Crystal record: Mg6Zn2PN (P4/mmm)

Mg6Zn2PN was derived from Mn6Zn2BN (P4/mmm; itself made from Mn3ZnC by substitution) by replacing Mn by Mg, then replacing B by P.

PBE: plane-wave DFT, gave the structure
PET-OMat-S: machine-learned potential, relaxed for itself

Computing times, on virtual CPUs of a shared Intel Xeon (Granite Rapids) server
Method | k-points | One run
PBE | 7×7×4 | 53 s on 1 CPU
PET-OMat-S | n/a | under 1 s on 1 CPU
One run is the wall time to compute the 10-atom cell from scratch, at fixed geometry with those k-points, plus any analysis of its bands, orbitals and charges, which differs between methods.

A machine-learned potential finds that this structure, once disturbed, distorts and gains at least 94 meV per atom. The density of states is a broadened average over interpolated bands, and can be 20% or more from the value at the Fermi level itself. The formation energy's elemental references include orthorhombic P.

The crystal is tetragonal (P4/mmm). Its primitive cell in extended XYZ format, in Å:
10
Lattice="4.6638 0 0 0 4.6638 0 0 0 9.0299" pbc="T T T"
P 2.332 2.332 0
N 2.332 2.332 4.515
Mg 2.332 2.332 6.536
Mg 2.332 0 0
Mg 0 2.332 0
Mg 2.332 2.332 2.494
Mg 2.332 0 4.515
Mg 0 2.332 4.515
Zn 0 0 6.719
Zn 0 0 2.311

Formation energy (eV/atom): PBE gives −0.099, PET-OMat-S gives −0.116
Volume per atom (Å³): PBE gives 19.64, PET-OMat-S gives 19.69
Bulk modulus (GPa): PBE gives 51, PET-OMat-S gives 50
Density of states at E_F (states/eV per atom): PBE gives 0.38
Shear modulus (GPa): PBE gives 27, PET-OMat-S gives 25
Highest phonon at Γ (cm⁻¹): PBE gives 641, PET-OMat-S gives 650

It has no band gap in PBE, and the states at the Fermi level are mainly Mg s and N p.

At 0 K, PBE finds it unstable, with imaginary vibration at the zone centre (down to 145i cm⁻¹).